Tetragonal Pd2NiSn2 from first principles

The starting structure is that of Li2CuSn2 (I41/amd), with Cu replaced by Ni, and Li replaced by Pd.

Method
VASP relaxed the atoms and the lattice in PBE, with PBE PAW potentials (Ni_pv, Pd, Sn_d), a 520 eV cutoff, Gaussian smearing of 0.1 eV and 6×6×6 k-points along the computed cell's own vectors. The spins are collinear and spin–orbit coupling is left out, so no moment has an orbital part. An atom's moment is the part within a sphere round it, so the atoms' moments needn't add up to the cell's.

Computing times, on virtual CPUs of a shared Intel Xeon server
Method | k-points | Work | Runs | Total CPU time
PBE (VASP) | 6×6×6 | 1 cell of 10 atoms, relaxed | 8 | 5.7 h
A total includes any relaxation, mostly from another method's geometry, and further runs for band edges, spin states, other properties or references, whose cells and meshes can differ.

A machine-learned potential finds that the relaxed structure, once disturbed, distorts and gains about 7 meV per atom or more. The PBE formation energy is against the pure elements, each relaxed by the same method, and has no fitted corrections. In a test on known compounds, such values lay typically 0.05 eV per atom from measured enthalpies, and over 0.18 in one case of ten. It doesn't show whether the crystal is stable against other compounds.

Results
Net spin moment of the 10-atom cell: PBE gives 0.00 μB
Formation energy: PBE gives −0.315 eV/atom
Volume: PBE gives 17.93 Å³ per atom

In PBE the state given has no atom with a moment of 0.1 μB or more, and no gap or one of under 0.1 eV. Its spins started with sizes of 1.5 μB on Ni. The crystal was first relaxed from a start with parallel spins, and two other patterns of signs were then tried at that geometry. Both ended with much the same moments as the first. An order that wasn't tried may lie lower. The relaxation kept the symmetry of the atoms and their starting spins. Any distortions of under 0.02 Å were then averaged out.

Structure
The crystal is tetragonal, I41/amd (No. 141, origin choice 1), with a = 4.161 Å, c = 20.711 Å. These and the sites are of the conventional cell, and the computed one has 10 atoms.

Element | Site | Position | Spin moment in PBE (μB)
Ni | 4a | 0, 0, 0 | 0.00
Pd | 8e | 0, 0, 0.1688 | 0.00
Sn | 8e | 0, 0, 0.3154 | 0.00